ZrV3Si8 (C222)

ZrV3Si8 was built from ZrTi3Si8 (C222; itself made from TiSi2 by substitution) by replacing Ti by V.

How was it computed?
We optimised the atoms and lattice with plane-wave PBEsol in VASP, keeping the symmetry. For comparison we relaxed it with the machine-learned potential SevenNet-l3i5.

Computing times, on virtual CPUs of a shared server
Method | k-points | One run
PBEsol (VASP) | 8×8×4 | 5.1 min on 2 CPUs
SevenNet-l3i5 | n/a | 1.1 s on 1 CPU
One run is the wall time to compute the 12-atom cell from scratch, at fixed geometry with those k-points, plus any analysis of its bands, orbitals and charges, which differs between methods.

The density of states is a broadened average over interpolated bands, and can be 20% or more from the value at the Fermi level itself.

Where are the atoms?
The crystal is orthorhombic (C222). Its primitive cell in extended XYZ format, in Å:
12
Lattice="2.3282 -4.2558 0 2.3282 4.2558 0 0 0 8.1336" pbc="T T T"
Si 0 0 6.881
Si 0 0 1.252
Si 1.164 -2.128 0.692
Si 1.164 -2.128 3.267
Si 2.328 0 2.664
Si 2.328 0 5.47
Si 1.164 2.128 4.866
Si 1.164 2.128 7.441
V 1.164 -2.128 6.134
V 2.328 0 0
V 1.164 2.128 2
Zr 0 0 4.067

What does the calculation predict?
Method | Formation energy (eV/atom) | Volume per atom (Å³) | Bulk modulus (GPa) | Density of states within 0.4 eV of E_F (states/eV per atom)
PBEsol | −0.529 | 13.43 | n/a | 0.42
SevenNet-l3i5 | −0.462 | 13.75 | 161 | n/a

It has no band gap in PBEsol, and the states at the Fermi level are mainly V d.

What is known of its stability?
At 0 K, SevenNet-l3i5 finds no imaginary vibration in a supercell of 48 atoms.